Relaxed structures: Pt3Ag

Biaxial strain was applied to Pt3Ag in the (110) plane. Positive strain is tensile. The atoms and the rest of the lattice relaxed, so that the only stress is the imposed one.

Pt3Ag (Pm-3m), +0.5% biaxial strain in the (110) plane, relaxed in PBEsol (our DFT code):
{"group": "Cmmm", "cell": {"a": 5.544, "b": 5.599, "c": 3.959}, "sites": [["Ag", "2a", 0, 0, 0], ["Pt", "2b", 0, 0.5, 0], ["Pt", "4f", 0.25, 0.25, 0.5]]}

Pt3Ag (Pm-3m), +0.5% biaxial strain in the (110) plane, relaxed in LDA (VASP):
{"group": "Cmmm", "cell": {"a": 5.512, "b": 5.568, "c": 3.937}, "sites": [["Ag", "2a", 0, 0, 0], ["Pt", "2b", 0, 0.5, 0], ["Pt", "4f", 0.25, 0.25, 0.5]]}

Pt3Ag (Pm-3m), +1% biaxial strain in the (110) plane, relaxed in PBEsol (our DFT code):
{"group": "Cmmm", "cell": {"a": 5.519, "b": 5.627, "c": 3.979}, "sites": [["Ag", "2a", 0, 0, 0], ["Pt", "2b", 0, 0.5, 0], ["Pt", "4f", 0.25, 0.25, 0.5]]}

Pt3Ag (Pm-3m), +1% biaxial strain in the (110) plane, relaxed in LDA (VASP):
{"group": "Cmmm", "cell": {"a": 5.487, "b": 5.595, "c": 3.957}, "sites": [["Ag", "2a", 0, 0, 0], ["Pt", "2b", 0, 0.5, 0], ["Pt", "4f", 0.25, 0.25, 0.5]]}

Pt3Ag (Pm-3m), +1.5% biaxial strain in the (110) plane, relaxed in PBEsol (our DFT code):
{"group": "Cmmm", "cell": {"a": 5.496, "b": 5.655, "c": 3.999}, "sites": [["Ag", "2a", 0, 0, 0], ["Pt", "2b", 0, 0.5, 0], ["Pt", "4f", 0.25, 0.25, 0.5]]}

Pt3Ag (Pm-3m), +1.5% biaxial strain in the (110) plane, relaxed in LDA (VASP):
{"group": "Cmmm", "cell": {"a": 5.463, "b": 5.623, "c": 3.976}, "sites": [["Ag", "2a", 0, 0, 0], ["Pt", "2b", 0, 0.5, 0], ["Pt", "4f", 0.25, 0.25, 0.5]]}

Pt3Ag (Pm-3m), +1.5% biaxial strain in the (110) plane, relaxed in r2SCAN (our DFT code):
{"group": "Cmmm", "cell": {"a": 5.533, "b": 5.695, "c": 4.027}, "sites": [["Ag", "2a", 0, 0, 0], ["Pt", "2b", 0, 0.5, 0], ["Pt", "4f", 0.25, 0.25, 0.5]]}

Pt3Ag (Pm-3m), +1.5% biaxial strain in the (110) plane, other dimensions held, relaxed in PBEsol (our DFT code):
{"group": "Cmmm", "cell": {"a": 5.571, "b": 5.655, "c": 3.999}, "sites": [["Ag", "2a", 0, 0, 0], ["Pt", "2b", 0, 0.5, 0], ["Pt", "4f", 0.25, 0.25, 0.5]]}

Pt3Ag (Pm-3m), +1.5% biaxial strain in the (110) plane, other dimensions held, relaxed in LDA (VASP):
{"group": "Cmmm", "cell": {"a": 5.54, "b": 5.623, "c": 3.976}, "sites": [["Ag", "2a", 0, 0, 0], ["Pt", "2b", 0, 0.5, 0], ["Pt", "4f", 0.25, 0.25, 0.5]]}
